Computed properties of Mn5Fe7Co2Ge2 (Pm)

This crystal was derived from Fe6CoGe (R-3m) by replacing 41.7% of the Fe by Mn in an ordered pattern.

Structure relaxed by r2SCAN in a DFT program. Also run on that structure: the hybrid HSE06. Relaxed separately: PBEsol.

Computing times, on virtual CPUs of a shared AMD EPYC server
Method | k-points | One run
r2SCAN | 8×5×5 | 4.2 min on 4 CPUs
PBEsol | 8×5×5 | 4.6 min on 2 CPUs
r2SCAN (second run) | 8×5×5 | 3.2 min on 4 CPUs
HSE06 | 8×5×5 | 7.4 min on 16 CPUs
HISS | 8×5×5 | 7.2 min on 16 CPUs
One run is the wall time to compute the 16-atom cell from scratch, at fixed geometry with those k-points, plus any analysis of its bands, orbitals and charges, which differs between methods.

r2SCAN tends to overstate a metal's moments. The formation energy's elemental references include antiferromagnetic fcc Mn. HSE06 tends to make a metal's bands too wide and its moments too large, so a GGA is often nearer to measurement. The density of states is a broadened average over interpolated bands, and can be 20% or more from the value at the Fermi level itself. The spins were started parallel, and another order may lie lower.

The crystal is monoclinic, Pm (No. 6), with a = 7.063 Å, b = 4.083 Å, c = 7.092 Å, β = 109.3°. Its sites are Mn 1b (0.622, 1/2, 0.366), 1b (0.379, 1/2, 0.633), 1a (0.877, 0, 0.634), 1a (0.374, 0, 0.117), 1b (0.870, 1/2, 0.116); Fe 1a (0.122, 0, 0.365), 1b (0.749, 1/2, 0.748), 1a (0.248, 0, 0.743), 1b (0.245, 1/2, 0.254), 1a (0.757, 0, 0.253), 1a (0.629, 0, 0.885), 1b (0.129, 1/2, 0.885); Co 1a (0.001, 0, 0.999), 1b (0.498, 1/2, 0.997); Ge 1a (0.500, 0, 0.502), 1b (0.001, 1/2, 0.501).

At 0 K, the machine-learned potential MACE-MPA-0 finds no imaginary vibration in a supercell of 32 atoms.

Property | Method and value
Formation energy (eV/atom) | r2SCAN gives −0.057, PBEsol gives −0.012
Spin moment per atom (μB) | r2SCAN gives 2.20, HSE06 gives 2.59, PBEsol gives 1.86
Volume per atom (Å³) | r2SCAN gives 12.07, PBEsol gives 11.35
Density of states within 0.4 eV of E_F (states/eV per atom) | r2SCAN gives 0.69, HSE06 gives 0.30, PBEsol gives 0.98

It has no band gap in r2SCAN, and the states at the Fermi level are mainly Fe d and Mn d. It has none in HSE06 or HISS either.